Relaxed structures: Zr3Fe

In Zr3Fe, one Fe atom in 6 was replaced by Mn or Ru. All runs used one cell of 24 atoms, in which the atoms and the lattice relaxed.

Zr3Fe (Cmcm), relaxed in HSE06:
{"group": "Cmcm", "cell": {"a": 3.195, "b": 10.978, "c": 9.116}, "sites": [["Fe", "4c", 0, 0.2331, 0.75], ["Zr", "4c", 0, 0.0824, 0.25], ["Zr", "8f", 0, 0.3622, 0.0639]]}

Mn substituting for Fe in Zr3Fe (Cmcm), 1 in 6, relaxed in r2SCAN:
{"group": "Amm2", "cell": {"a": 8.964, "b": 9.755, "c": 10.964}, "sites": [["Fe", "2a", 0, 0, 0.0985], ["Fe", "4d", 0, 0.1675, 0.6], ["Fe", "4e", 0.5, 0.1653, 0.0659], ["Mn", "2b", 0.5, 0, 0.5719], ["Zr", "2a", 0, 0, 0.4139], ["Zr", "2b", 0.5, 0, 0.2549], ["Zr", "4c", 0.189, 0, 0.6939], ["Zr", "4c", 0.3111, 0, 0.9712], ["Zr", "4d", 0, 0.1677, 0.9122], ["Zr", "4e", 0.5, 0.1701, 0.7551], ["Zr", "8f", 0.1879, 0.1659, 0.1951], ["Zr", "8f", 0.3113, 0.1671, 0.471]]}

Mn substituting for Fe in Zr3Fe (Cmcm), 1 in 6, relaxed in PBEsol:
{"group": "Amm2", "cell": {"a": 8.812, "b": 9.733, "c": 10.738}, "sites": [["Fe", "2a", 0, 0, 0.1014], ["Fe", "4d", 0, 0.1675, 0.6025], ["Fe", "4e", 0.5, 0.1654, 0.0638], ["Mn", "2b", 0.5, 0, 0.5673], ["Zr", "2a", 0, 0, 0.4138], ["Zr", "2b", 0.5, 0, 0.2552], ["Zr", "4c", 0.1912, 0, 0.6947], ["Zr", "4c", 0.3089, 0, 0.9706], ["Zr", "4d", 0, 0.1673, 0.9125], ["Zr", "4e", 0.5, 0.1688, 0.7544], ["Zr", "8f", 0.1904, 0.166, 0.1956], ["Zr", "8f", 0.3087, 0.1671, 0.4707]]}

Mn substituting for Fe in Zr3Fe (Cmcm), 1 in 6, relaxed in HSE06:
{"group": "Amm2", "cell": {"a": 9.05, "b": 9.621, "c": 11.031}, "sites": [["Fe", "2a", 0, 0, 0.0947], ["Fe", "4d", 0, 0.1675, 0.6003], ["Fe", "4e", 0.5, 0.1656, 0.0645], ["Mn", "2b", 0.5, 0, 0.5783], ["Zr", "2a", 0, 0, 0.4161], ["Zr", "2b", 0.5, 0, 0.2509], ["Zr", "4c", 0.1876, 0, 0.6932], ["Zr", "4c", 0.3137, 0, 0.9715], ["Zr", "4d", 0, 0.1704, 0.9119], ["Zr", "4e", 0.5, 0.1744, 0.7562], ["Zr", "8f", 0.1849, 0.1654, 0.1961], ["Zr", "8f", 0.3154, 0.1659, 0.4701]]}

Ru substituting for Fe in Zr3Fe (Cmcm), 1 in 6, relaxed in r2SCAN:
{"group": "Amm2", "cell": {"a": 9.003, "b": 9.807, "c": 10.943}, "sites": [["Fe", "2a", 0, 0, 0.1019], ["Fe", "4d", 0, 0.165, 0.6005], ["Fe", "4e", 0.5, 0.17, 0.065], ["Ru", "2b", 0.5, 0, 0.5672], ["Zr", "2a", 0, 0, 0.4132], ["Zr", "2b", 0.5, 0, 0.2503], ["Zr", "4c", 0.1859, 0, 0.6964], ["Zr", "4c", 0.3116, 0, 0.9726], ["Zr", "4d", 0, 0.1655, 0.9146], ["Zr", "4e", 0.5, 0.1727, 0.757], ["Zr", "8f", 0.1885, 0.1662, 0.1944], ["Zr", "8f", 0.3065, 0.171, 0.4693]]}

Ru substituting for Fe in Zr3Fe (Cmcm), 1 in 6, relaxed in PBEsol:
{"group": "Amm2", "cell": {"a": 8.852, "b": 9.777, "c": 10.726}, "sites": [["Fe", "2a", 0, 0, 0.1041], ["Fe", "4d", 0, 0.1642, 0.6029], ["Fe", "4e", 0.5, 0.1718, 0.0631], ["Ru", "2b", 0.5, 0, 0.5645], ["Zr", "2a", 0, 0, 0.4126], ["Zr", "2b", 0.5, 0, 0.25], ["Zr", "4c", 0.189, 0, 0.6973], ["Zr", "4c", 0.31, 0, 0.9728], ["Zr", "4d", 0, 0.1652, 0.9145], ["Zr", "4e", 0.5, 0.1718, 0.7578], ["Zr", "8f", 0.1906, 0.1663, 0.1946], ["Zr", "8f", 0.3034, 0.1708, 0.4684]]}

Ru substituting for Fe in Zr3Fe (Cmcm), 1 in 6, relaxed in HSE06:
{"group": "Amm2", "cell": {"a": 9.138, "b": 9.628, "c": 10.997}, "sites": [["Fe", "2a", 0, 0, 0.1016], ["Fe", "4d", 0, 0.1661, 0.6006], ["Fe", "4e", 0.5, 0.1675, 0.0644], ["Ru", "2b", 0.5, 0, 0.5704], ["Zr", "2a", 0, 0, 0.4154], ["Zr", "2b", 0.5, 0, 0.2489], ["Zr", "4c", 0.1836, 0, 0.6956], ["Zr", "4c", 0.3127, 0, 0.9717], ["Zr", "4d", 0, 0.1667, 0.9161], ["Zr", "4e", 0.5, 0.1753, 0.7556], ["Zr", "8f", 0.1869, 0.1662, 0.1953], ["Zr", "8f", 0.3094, 0.1708, 0.4686]]}
